Relaxed structures: LiSb3O8

Hydrostatic pressure was applied to LiSb3O8. The atoms and the lattice relaxed at each pressure.

LiSb3O8 (P21/c), relaxed in PBEsol (VASP):
{"group": "P2_1/c", "cell": {"a": 5.644, "b": 4.731, "c": 10.354, "beta": 96.55}, "sites": [["Li", "2a", 0, 0, 0], ["O", "4e", 0.0129, 0.1901, 0.1745], ["O", "4e", 0.235, 0.6718, 0.0815], ["O", "4e", 0.2793, 0.206, 0.9213], ["O", "4e", 0.4791, 0.7178, 0.826], ["Sb", "2d", 0.5, 0, 0.5], ["Sb", "4e", 0.2367, 0.0217, 0.751]]}

LiSb3O8 (P21/c), at 3 GPa, relaxed in PBEsol (VASP):
{"group": "P2_1/c", "cell": {"a": 5.612, "b": 4.689, "c": 10.298, "beta": 96.66}, "sites": [["Li", "2a", 0, 0, 0], ["O", "4e", 0.0122, 0.1927, 0.1729], ["O", "4e", 0.2353, 0.6771, 0.0813], ["O", "4e", 0.2768, 0.2067, 0.9213], ["O", "4e", 0.4803, 0.7181, 0.8261], ["Sb", "2d", 0.5, 0, 0.5], ["Sb", "4e", 0.2363, 0.0195, 0.7508]]}

LiSb3O8 (P21/c), at 6 GPa, relaxed in PBEsol (VASP):
{"group": "P2_1/c", "cell": {"a": 5.583, "b": 4.649, "c": 10.249, "beta": 96.73}, "sites": [["Li", "2a", 0, 0, 0], ["O", "4e", 0.0109, 0.1958, 0.1713], ["O", "4e", 0.2361, 0.6827, 0.0813], ["O", "4e", 0.2739, 0.2082, 0.9211], ["O", "4e", 0.4821, 0.7192, 0.8263], ["Sb", "2d", 0.5, 0, 0.5], ["Sb", "4e", 0.2358, 0.0175, 0.7506]]}

LiSb3O8 (P21/c), at 9 GPa, relaxed in PBEsol (VASP):
{"group": "P2_1/c", "cell": {"a": 5.557, "b": 4.611, "c": 10.203, "beta": 96.81}, "sites": [["Li", "2a", 0, 0, 0], ["O", "4e", 0.0097, 0.1986, 0.1698], ["O", "4e", 0.2369, 0.6877, 0.0813], ["O", "4e", 0.2714, 0.2095, 0.9209], ["O", "4e", 0.4837, 0.7202, 0.8265], ["Sb", "2d", 0.5, 0, 0.5], ["Sb", "4e", 0.2353, 0.0156, 0.7504]]}
